Relaxed structures: HfPtSe4

One point defect at a time was put into HfPtSe4: Hf vacancy; Cu interstitial. The perfect cell has 24 atoms. Its lattice was held, and the atoms relaxed.

A neutral Hf vacancy in HfPtSe4 (P-3m1), 24-atom cell, relaxed in rev-vdW-DF2 (VASP):
{"group": "P-3m1", "cell": {"a": 7.473, "c": 11.52}, "sites": [["Hf", "3e", 0, 0.5, 0], ["Pt", "1b", 0, 0, 0.5], ["Pt", "3f", 0, 0.5, 0.5], ["Se", "2d", "1/3", "2/3", 0.3824], ["Se", "2d", "1/3", "2/3", 0.8607], ["Se", "6i", 0.1667, 0.3335, 0.6146], ["Se", "6i", 0.168, 0.336, 0.1336]]}

A neutral Cu interstitial in HfPtSe4 (P-3m1), 24-atom cell, relaxed in rev-vdW-DF2 (VASP):
{"group": "P3m1", "cell": {"a": 7.473, "c": 11.52}, "sites": [["Cu", "1b", "1/3", "2/3", 0.1948], ["Hf", "1a", 0, 0, 0.9876], ["Hf", "3d", 0.0006, 0.5003, 0.0077], ["Pt", "1a", 0, 0, 0.511], ["Pt", "3d", 0.5011, 0.0021, 0.5115], ["Se", "1b", "1/3", "2/3", 0.4024], ["Se", "1b", "1/3", "2/3", 0.8701], ["Se", "1c", "2/3", "1/3", 0.1459], ["Se", "1c", "2/3", "1/3", 0.6245], ["Se", "3d", 0.1555, 0.3109, 0.1436], ["Se", "3d", 0.1662, 0.3324, 0.626], ["Se", "3d", 0.3332, 0.1666, 0.3965], ["Se", "3d", 0.3412, 0.1706, 0.8645]]}
